Crystal record: AuNiSn (P4/nmm)

AuNiSn was modelled from CuNiSn (P4/nmm) by replacing Cu by Au.

How was it computed?
Structure relaxed by r2SCAN in our DFT code. Relaxed separately: PBEsol (our DFT code).

Computing times, on virtual CPUs of a shared AMD EPYC server
Method | k-points | One run
r2SCAN (our DFT code) | 10×10×7 | 56 s on 1 CPU
PBEsol (our DFT code) | 10×10×7 | 44 s on 1 CPU
MS-B86bl (VASP) | 10×10×7 | not given
SCAN (VASP) | 10×10×7 | not given
HSE06 (our DFT code) | 8×8×6 | 75 s on 6 CPUs
One run is the wall time to compute the 6-atom cell from scratch, at fixed geometry with those k-points, plus any analysis of its bands, orbitals and charges, which differs between methods.

The properties listed below are for a state with no moment on Ni. The plasma energy is the unscreened one, from the bands' slopes on the Fermi surface, which was sampled on a fine grid of its own, and not on the k-mesh. It is not the plasmon's energy, which is shifted by transitions between bands. Among metals that have been measured, Drude fits to optical data mostly come within 10% of such values for simple and noble metals. They are up to about 40% lower for transition metals and their compounds, and lower still for strongly correlated ones. The mean over directions is a root mean square. Spin-orbit coupling can matter with Au: in tests on metals with 5d elements, it lowered the plasma energy by 5% typically and 17% at most. The resistivity is only the part that phonons cause in a perfect, ordered crystal, by the Boltzmann equation with harmonic phonons and no thermal expansion. In tests, half of 74 compounds measured 1.1 to 2 times r2SCAN's value, or 1.2 to 2.1 times PBEsol's, in part from their defects. A quarter measured more, carbides often several times as much, and a few about a third less than was computed. Spin-orbit coupling is left out, and can matter with Au: in tests with Ta, W, Re, Ir and Pt, leaving it out put the resistivity 4 to 36% low. The mean over directions is the inverse of the mean conductivity, and is near a polycrystal's value.

Where are the atoms?
The crystal is tetragonal, P4/nmm (No. 129, origin choice 1), with a = 4.081 Å, c = 6.228 Å. Its sites are Ni 2a (0, 0, 0); Au 2c (1/2, 0, 0.280); Sn 2c (0, 1/2, 0.277).

What is known of its stability?
At 0 K, r2SCAN finds no imaginary vibration in a supercell of 192 atoms, though the machine-learned potential MACE-MPA-0 finds a vibration that is very soft or unstable.

What does the calculation predict?
Formation energy (eV/atom): r2SCAN gives −0.083, PBEsol gives −0.161
Volume per atom (Å³): r2SCAN gives 17.29, PBEsol gives 16.97
Resistivity from phonons at 300 K (mean over directions), in μΩ cm: r2SCAN gives 16.1, PBEsol gives 15.3
Drude plasma energy (mean over directions), in eV: r2SCAN gives 6.01, PBEsol gives 5.93

It has no band gap in r2SCAN. It has none in HSE06 either.